Orthorhombic Li4MnNiGe2S8 from first principles

This crystal was modelled from Cu2MnGeS4 (I-42m) by replacing 50% of the Mn by Ni in an ordered pattern, then replacing Cu by Li.

The geometry is from PBEsol (VASP, 520 eV cutoff) under symmetry constraints. Values from the machine-learned potential PET-OMat-S follow a separate relaxation.

Computing times, on virtual CPUs of a shared Intel Xeon server
Method | k-points | One run
PBEsol (VASP) | 5×5×4 | not given
r2SCAN (GPAW) | 5×5×4 | 52 min on 8 CPUs
PET-OMat-S | n/a | under 1 s on 1 CPU
PBEsol+DMFT (w2dynamics) | 6×6×4 | not given
One run is the wall time to compute the 16-atom cell from scratch, at fixed geometry with those k-points, plus any analysis of its bands, orbitals and charges, which differs between methods. DMFT's k-points and times are for primitive cells, which can have fewer atoms, and one run covers its bands and all the iterations of its loop.

The formation energy's elemental references include antiferromagnetic fcc Mn and the S8 molecule. Bulk Li4MnNiGe2S8 was computed with parallel spins. At its relaxed geometry under PBEsol, one antiparallel start ends within 15 meV per magnetic atom, so the true order is left open.

data_Li4MnNiGe2S8
_symmetry_space_group_name_H-M 'Amm2'
_symmetry_Int_Tables_number 38
_cell_length_a 7.478
_cell_length_b 7.45
_cell_length_c 11.082
_cell_angle_alpha 90
_cell_angle_beta 90
_cell_angle_gamma 90
loop_
_atom_site_label
_atom_site_fract_x
_atom_site_fract_y
_atom_site_fract_z
S1 0.2405 0 0.6247
S2 0.2519 0 0.1074
S3 0 0.2456 0.3904
S4 0.5 0.2562 0.3766
Ni1 0 0 0.9986
Mn1 0.5 0 0.5026
Li1 0.2439 0.2432 0.2502
Ge1 0 0 0.5063
Ge2 0.5 0 0.9937

Property | PBEsol | PET-OMat-S
Formation energy (eV/atom) | −0.740 | −0.760
Spin moment per atom (μB) | 0.43 | n/a
Volume per atom (Å³) | 19.29 | 20.14
Bulk modulus (GPa) | n/a | 43

It has no band gap in PBEsol, and the states at the Fermi level are mainly Ni d and S p. The hybrid HSE06 in the program VASP has no result, as it failed a test of convergence. Dynamical mean-field theory (PBEsol+DMFT in w2dynamics; U = 6 eV and J = 0.76 eV on Mn d; U = 8.5 eV and J = 0.93 eV on Ni d; a static U of 3 eV on S p) describes the paramagnet at 600 K. Such results depend on U and J, and some true Mott insulators stay metals. The paramagnet is a bad metal, in which d electrons of Ni and Mn scatter too strongly to form quasiparticles, so it has no mass enhancement. It has unscreened d moments of up to 4.5 μB.

At 0 K, PET-OMat-S finds no imaginary vibration in a supercell of 64 atoms.